Computed properties of FeGeOSe (Pca21)

The starting structure is a calculated one from the Open Quantum Materials Database.

r2SCAN+rVV10: meta-GGA DFT (our DFT code), gave the structure
HSE06: hybrid DFT (our DFT code), at the r2SCAN+rVV10 geometry
rVV10: plane-wave DFT (our DFT code), relaxed for itself

Computing times, on virtual CPUs of a shared AMD EPYC server
Method | k-points | One run
r2SCAN+rVV10 (our DFT code) | 4×3×4 | 2.1 min on 2 CPUs
r2SCAN+rVV10 (VASP) | 4×3×4 | not given
rVV10 (our DFT code) | 4×3×4 | 2 min on 2 CPUs
r2SCAN (our DFT code) | 4×3×4 | 82 s on 2 CPUs
HSE06 (our DFT code) | 3×2×3 | 2.9 min on 2 CPUs
HSEsol (our DFT code) | 3×2×3 | 3.1 min on 2 CPUs
PBEsol+DMFT (w2dynamics) | 6×6×4 | not given
One run is the wall time to compute the 16-atom cell from scratch, at fixed geometry with those k-points, plus any analysis of its bands, orbitals and charges, which differs between methods. Semilocal runs correct the energies, forces and stresses of HSE06 (our DFT code) and HSEsol (our DFT code) for a coarse k-mesh, and a single run's time leaves them out. DMFT's k-points and times are for primitive cells, which can have fewer atoms, and one run covers its bands and all the iterations of its loop.

The HSE06 k-mesh is coarse, which can put its gap about 0.05 eV off. Bulk FeGeOSe was computed with parallel spins. At its relaxed geometry under rVV10, the lower of two antiparallel starts ends about 40 meV per magnetic atom lower, so the moment, gap and stability given are not the ground state's.

Property | Method and value
Band gap (eV) | r2SCAN+rVV10 gives 0.32, HSE06 gives 1.44, rVV10 gives 0.00
Formation energy (eV/atom) | r2SCAN+rVV10 gives −0.672, rVV10 gives −0.594
Spin moment per atom (μB) | r2SCAN+rVV10 gives 1.00, HSE06 gives 1.00, rVV10 gives 1.00
Volume per atom (Å³) | r2SCAN+rVV10 gives 18.26, rVV10 gives 18.48

In r2SCAN+rVV10 the valence edge is mainly Fe d and Se p; the conduction edge is mainly Fe d. In VASP, r2SCAN+rVV10 gives a band gap of 0.24 eV. Dynamical mean-field theory (PBEsol+DMFT in w2dynamics; U = 7.2 eV and J = 0.82 eV on Fe d; a static U of 8 eV on O p and 3 eV on Se p) describes the paramagnet at 600 K. Such results depend on U and J, and a gap is typically 0.6 eV off. The paramagnet is an insulator, whose states are 66% Fe d just below the gap and 20% just above. It has a gap of about 1.6 eV and unscreened d moments of up to 3.8 μB.

At 0 K, rVV10 finds it unstable in this magnetic order.

The crystal is orthorhombic (Pca21). Its primitive cell in POSCAR format:
FeGeOSe
1.0
5.7145 0 0
0 8.9147 0
0 0 5.7355
O Fe Ge Se
4 4 4 4
Direct
0.9157 0.1024 0.3506
0.0843 0.8976 0.8506
0.5843 0.1024 0.8506
0.4157 0.8976 0.3506
0.902 0.0454 0.0199
0.098 0.9546 0.5199
0.598 0.0454 0.5199
0.402 0.9546 0.0199
0.0012 0.6834 0.8905
0.9988 0.3166 0.3905
0.4988 0.6834 0.3905
0.5012 0.3166 0.8905
0.9369 0.7214 0.3309
0.0631 0.2786 0.8309
0.5631 0.7214 0.8309
0.4369 0.2786 0.3309